Relaxed structures: CsKPdH4

In CsKPdH4, one Cs atom in 4 was replaced by Rb, Sr or Ba. All runs used one cell of 28 atoms, in which the atoms and the lattice relaxed.

CsKPdH4 (I-4m2), relaxed in r2SCAN (our DFT code):
{"group": "I-4m2", "cell": {"a": 6.136, "c": 8.239}, "sites": [["Cs", "2a", 0, 0, 0], ["H", "8h", 0.1899, 0.3101, 0.75], ["K", "2b", 0, 0, 0.5], ["Pd", "2d", 0, 0.5, 0.75]]}

CsKPdH4 (I-4m2), relaxed in rVV10 (our DFT code):
{"group": "I-4m2", "cell": {"a": 6.076, "c": 8.194}, "sites": [["Cs", "2a", 0, 0, 0], ["H", "8h", 0.1944, 0.3056, 0.75], ["K", "2b", 0, 0, 0.5], ["Pd", "2d", 0, 0.5, 0.75]]}

CsKPdH4 (I-4m2), relaxed in r2SCAN+D3(BJ) (our DFT code):
{"group": "I-4m2", "cell": {"a": 6.062, "c": 8.183}, "sites": [["Cs", "2a", 0, 0, 0], ["H", "8h", 0.192, 0.308, 0.75], ["K", "2b", 0, 0, 0.5], ["Pd", "2d", 0, 0.5, 0.75]]}

Rb substituting for Cs in CsKPdH4 (I-4m2), 1 in 4, relaxed in r2SCAN (our DFT code):
{"group": "I-42m", "cell": {"a": 8.617, "c": 16.283}, "sites": [["Cs", "2b", 0, 0, 0.5], ["Cs", "4d", 0, 0.5, 0.25], ["H", "16j", 0.0554, 0.2466, 0.119], ["H", "16j", 0.0624, 0.2524, 0.6258], ["K", "4c", 0, 0.5, 0], ["K", "4e", 0, 0, 0.2472], ["Pd", "8i", 0.2466, 0.2466, 0.1225], ["Rb", "2a", 0, 0, 0]]}

Rb substituting for Cs in CsKPdH4 (I-4m2), 1 in 4, relaxed in PBEsol (VASP):
{"group": "I-42m", "cell": {"a": 8.508, "c": 16.122}, "sites": [["Cs", "2b", 0, 0, 0.5], ["Cs", "4d", 0, 0.5, 0.25], ["H", "16j", 0.0536, 0.2471, 0.1192], ["H", "16j", 0.0596, 0.252, 0.626], ["K", "4c", 0, 0.5, 0], ["K", "4e", 0, 0, 0.2474], ["Pd", "8i", 0.2471, 0.2471, 0.1228], ["Rb", "2a", 0, 0, 0]]}

Rb substituting for Cs in CsKPdH4 (I-4m2), 1 in 4, relaxed in rVV10 (our DFT code):
{"group": "I-42m", "cell": {"a": 8.532, "c": 16.214}, "sites": [["Cs", "2b", 0, 0, 0.5], ["Cs", "4d", 0, 0.5, 0.25], ["H", "16j", 0.0511, 0.2469, 0.1187], ["H", "16j", 0.0575, 0.2519, 0.6261], ["K", "4c", 0, 0.5, 0], ["K", "4e", 0, 0, 0.2474], ["Pd", "8i", 0.2469, 0.2469, 0.1225], ["Rb", "2a", 0, 0, 0]]}

Rb substituting for Cs in CsKPdH4 (I-4m2), 1 in 4, relaxed in r2SCAN+D3(BJ) (our DFT code):
{"group": "I-42m", "cell": {"a": 8.507, "c": 16.187}, "sites": [["Cs", "2b", 0, 0, 0.5], ["Cs", "4d", 0, 0.5, 0.25], ["H", "16j", 0.0531, 0.2466, 0.119], ["H", "16j", 0.0601, 0.2522, 0.6258], ["K", "4c", 0, 0.5, 0], ["K", "4e", 0, 0, 0.2474], ["Pd", "8i", 0.2467, 0.2467, 0.1225], ["Rb", "2a", 0, 0, 0]]}

Sr substituting for Cs in CsKPdH4 (I-4m2), 1 in 4, spin-polarized, relaxed in r2SCAN (our DFT code):
{"group": "I-42m", "cell": {"a": 8.435, "c": 16.207}, "sites": [["Cs", "2b", 0, 0, 0.5], ["Cs", "4d", 0, 0.5, 0.25], ["H", "16j", 0.0314, 0.2297, 0.1087], ["H", "16j", 0.0782, 0.2665, 0.6203], ["K", "4c", 0, 0.5, 0], ["K", "4e", 0, 0, 0.2497], ["Pd", "8i", 0.228, 0.228, 0.1143], ["Sr", "2a", 0, 0, 0]]}

Sr substituting for Cs in CsKPdH4 (I-4m2), 1 in 4, spin-polarized, relaxed in PBEsol (VASP):
{"group": "I-42m", "cell": {"a": 8.314, "c": 16.07}, "sites": [["Cs", "2b", 0, 0, 0.5], ["Cs", "4d", 0, 0.5, 0.25], ["H", "16j", 0.0286, 0.23, 0.11], ["H", "16j", 0.0754, 0.2659, 0.6206], ["K", "4c", 0, 0.5, 0], ["K", "4e", 0, 0, 0.2498], ["Pd", "8i", 0.2279, 0.2279, 0.1149], ["Sr", "2a", 0, 0, 0]]}

Sr substituting for Cs in CsKPdH4 (I-4m2), 1 in 4, spin-polarized, relaxed in rVV10 (our DFT code):
{"group": "I-42m", "cell": {"a": 8.364, "c": 16.163}, "sites": [["Cs", "2b", 0, 0, 0.5], ["Cs", "4d", 0, 0.5, 0.25], ["H", "16j", 0.0286, 0.2309, 0.1091], ["H", "16j", 0.0721, 0.2648, 0.6211], ["K", "4c", 0, 0.5, 0], ["K", "4e", 0, 0, 0.2518], ["Pd", "8i", 0.2296, 0.2296, 0.115], ["Sr", "2a", 0, 0, 0]]}

Sr substituting for Cs in CsKPdH4 (I-4m2), 1 in 4, spin-polarized, relaxed in r2SCAN+D3(BJ) (our DFT code):
{"group": "I-42m", "cell": {"a": 8.333, "c": 16.082}, "sites": [["Cs", "2b", 0, 0, 0.5], ["Cs", "4d", 0, 0.5, 0.25], ["H", "16j", 0.0299, 0.2305, 0.1093], ["H", "16j", 0.0751, 0.2655, 0.6208], ["K", "4c", 0, 0.5, 0], ["K", "4e", 0, 0, 0.2512], ["Pd", "8i", 0.2288, 0.2288, 0.1148], ["Sr", "2a", 0, 0, 0]]}

Ba substituting for Cs in CsKPdH4 (I-4m2), 1 in 4, spin-polarized, relaxed in r2SCAN (our DFT code):
{"group": "I-42m", "cell": {"a": 8.505, "c": 16.379}, "sites": [["Ba", "2a", 0, 0, 0], ["Cs", "2b", 0, 0, 0.5], ["Cs", "4d", 0, 0.5, 0.25], ["H", "16j", 0.0381, 0.2354, 0.1163], ["H", "16j", 0.074, 0.2625, 0.6203], ["K", "4c", 0, 0.5, 0], ["K", "4e", 0, 0, 0.2532], ["Pd", "8i", 0.2333, 0.2333, 0.1178]]}

Ba substituting for Cs in CsKPdH4 (I-4m2), 1 in 4, spin-polarized, relaxed in PBEsol (VASP):
{"group": "I-42m", "cell": {"a": 8.377, "c": 16.237}, "sites": [["Ba", "2a", 0, 0, 0], ["Cs", "2b", 0, 0, 0.5], ["Cs", "4d", 0, 0.5, 0.25], ["H", "16j", 0.0348, 0.2351, 0.117], ["H", "16j", 0.0719, 0.2625, 0.6201], ["K", "4c", 0, 0.5, 0], ["K", "4e", 0, 0, 0.2528], ["Pd", "8i", 0.2327, 0.2327, 0.118]]}

Ba substituting for Cs in CsKPdH4 (I-4m2), 1 in 4, spin-polarized, relaxed in rVV10 (our DFT code):
{"group": "I-42m", "cell": {"a": 8.431, "c": 16.335}, "sites": [["Ba", "2a", 0, 0, 0], ["Cs", "2b", 0, 0, 0.5], ["Cs", "4d", 0, 0.5, 0.25], ["H", "16j", 0.0352, 0.2367, 0.1167], ["H", "16j", 0.068, 0.261, 0.621], ["K", "4c", 0, 0.5, 0], ["K", "4e", 0, 0, 0.2545], ["Pd", "8i", 0.2349, 0.2349, 0.1185]]}

Ba substituting for Cs in CsKPdH4 (I-4m2), 1 in 4, spin-polarized, relaxed in r2SCAN+D3(BJ) (our DFT code):
{"group": "I-42m", "cell": {"a": 8.401, "c": 16.274}, "sites": [["Ba", "2a", 0, 0, 0], ["Cs", "2b", 0, 0, 0.5], ["Cs", "4d", 0, 0.5, 0.25], ["H", "16j", 0.0365, 0.236, 0.1168], ["H", "16j", 0.0712, 0.2618, 0.6206], ["K", "4c", 0, 0.5, 0], ["K", "4e", 0, 0, 0.2541], ["Pd", "8i", 0.234, 0.234, 0.1183]]}
